Crystal record: TiVCSi (Pmm2)

The starting structure is that of TiSi (Pmm2), with 1/2 of the Si replaced by C and 1/2 of the Ti replaced by V in one ordered arrangement.

r2SCAN: meta-GGA DFT (our DFT code), gave the structure
HSE06: hybrid DFT (our DFT code), relaxed for itself
PBEsol: plane-wave DFT (our DFT code), relaxed for itself

Computing times, on virtual CPUs of a shared Intel Xeon server
Method | k-points | One run
r2SCAN (our DFT code) | 14×7×6 | 2.1 min on 1 CPU
r2SCAN (VASP) | 14×7×6 | not given
PBEsol (our DFT code) | 14×7×6 | 1.7 min on 1 CPU
r2SCAN+SOC (our DFT code) | 14×7×6 | 4.3 min on 2 CPUs
HSE06 (our DFT code) | 11×6×5 | 2.1 min on 4 CPUs
One run is the wall time to compute the 8-atom cell from scratch, at fixed geometry with those k-points, plus any analysis of its bands, orbitals and charges, which differs between methods.

The formation energy's elemental references include diamond-cubic C. HSE06 tends to make a metal's bands too wide and its moments too large, so a GGA is often nearer to measurement. The density of states is a broadened average over interpolated bands, and can be 20% or more from the value at the Fermi level itself.

The crystal is orthorhombic (Pmm2). Its primitive cell in JSON:
{"lattice_angstrom": [[2.8945, 0.0, 0.0], [0.0, 5.5423, 0.0], [0.0, 0.0, 6.3063]], "species": ["C", "C", "Si", "Si", "Ti", "Ti", "V", "V"], "fractional": [[0.0, 0.7537, 0.6366], [0.0, 0.2463, 0.6366], [0.5, 0.2177, 0.163], [0.5, 0.7823, 0.163], [0.0, 0.5, 0.8991], [0.5, 0.5, 0.503], [0.5, 0.0, 0.5315], [0.0, 0.0, 0.8732]]}

Property | Method and value
Formation energy (eV/atom) | r2SCAN gives −0.327, HSE06 gives −0.337, PBEsol gives −0.322
Volume per atom (Å³) | r2SCAN gives 12.65, HSE06 gives 12.43, PBEsol gives 12.37
Density of states at E_F (states/eV per atom) | r2SCAN gives 0.59, HSE06 gives 0.38, PBEsol gives 0.63
Highest phonon at Γ (cm⁻¹) | PBEsol gives 743

It has no band gap in r2SCAN, and the states at the Fermi level are mainly V d and Ti d. It has none in HSE06 either. VdW-DF2 in the program VASP disagrees on the formation energy, giving −0.191 eV/atom.

At 0 K, PBEsol finds it unstable against strain.